Computed properties of MgMnNi2N (P4/mmm)

MgMnNi2N was built from MgCoNi2N (P4/mmm) by replacing Co by Mn.

PBEsol: plane-wave DFT (VASP), gave the structure
LDA+SOC: plane-wave DFT (VASP), at the PBEsol geometry

Computing times, on virtual CPUs of a shared Intel Xeon server
Method | k-points | One run
PBEsol (VASP) | 9×9×9 | not given
LDA+SOC (VASP) | 9×9×9 | not given
LAK (VASP) | 9×9×9 | not given
RPA@PBEsol (VASP) | n/a | not given
PBEsol+DMFT (w2dynamics) | 14×14×14 | 11 min on 8 CPUs
One run is the wall time to compute the 5-atom cell from scratch, at fixed geometry with those k-points, plus any analysis of its bands, orbitals and charges, which differs between methods. The RPA's time for a cell covers about twenty starts of its program, on the primitive cell and several k-meshes, which count as one run. DMFT's k-points and times are for primitive cells, which can have fewer atoms, and one run covers its bands and all the iterations of its loop.

The formation energy's elemental references include antiferromagnetic fcc Mn. The anisotropy is the energy with the spins across an axis, as a mean over such directions, less that with them along it. Here that axis is the crystal's main axis of symmetry. It is the spin-orbit part alone, with no dipolar or shape energy, for a perfectly ordered crystal at 0 K, from the magnetic force theorem on a finer k-mesh than the one listed (in the first method, 17×17×18). In tests on 17 metals, PBEsol gave the measured sign for 16, but came within a factor of two for only 10. The spins were started parallel, and another order may lie lower.

The crystal is tetragonal (P4/mmm). Its primitive cell in fractional coordinates:
a, b, c = 3.844, 3.844, 3.686 Å; α, β, γ = 90°, 90°, 90°
N 0.5 0.5 0.5
Mg 0 0 0
Mn 0.5 0.5 0
Ni 0 0.5 0.5
Ni 0.5 0 0.5

Method | Formation energy (eV/atom) | Spin moment per atom (μB) | Volume per atom (Å³) | Magnetocrystalline anisotropy (positive for an easy axis), in meV/atom
PBEsol | −0.263 | 0.36 | 10.90 | −0.023
LDA+SOC | n/a | 0.21 | n/a | n/a

It has no band gap in PBEsol, and the states at the Fermi level are mainly Mn d and Ni d. In GPAW, PBEsol gives a formation energy of −0.221 eV/atom. LAK in the program VASP disagrees on the spin moment per atom, giving 0.80 μB. OFR2 in the program VASP has no result, as it failed a test of convergence. The hybrid HSE06 in the program VASP has no result, as it failed a test of convergence. Dynamical mean-field theory (PBEsol+DMFT in w2dynamics; U = 6.8 eV and J = 0.76 eV on Mn d; U = 8.9 eV and J = 0.93 eV on Ni d; a static U of 6 eV on N p) describes the paramagnet at 600 K. Such results depend on U and J, and some true Mott insulators stay metals. The paramagnet is a bad metal, in which d electrons of Mn scatter too strongly to form quasiparticles, so it has no mass enhancement. It has unscreened d moments of up to 2.8 μB.

At 0 K, the machine-learned potential MACE-MPA-0 finds no imaginary vibration in a supercell of 40 atoms. The RPA's numerical error is about 5 meV per atom in a crystal with a clear gap and 15 in one without (40 in a magnetic metal), or at times three times that, so it doesn't resolve smaller differences. Its formation energies count from magnetic elements whose own energies can be 0.1 to 0.2 eV per atom off. In RPA@PBEsol (VASP), at the PBEsol geometry and so with some strain energy, this crystal's formation energy from the elements is −0.138 eV/atom.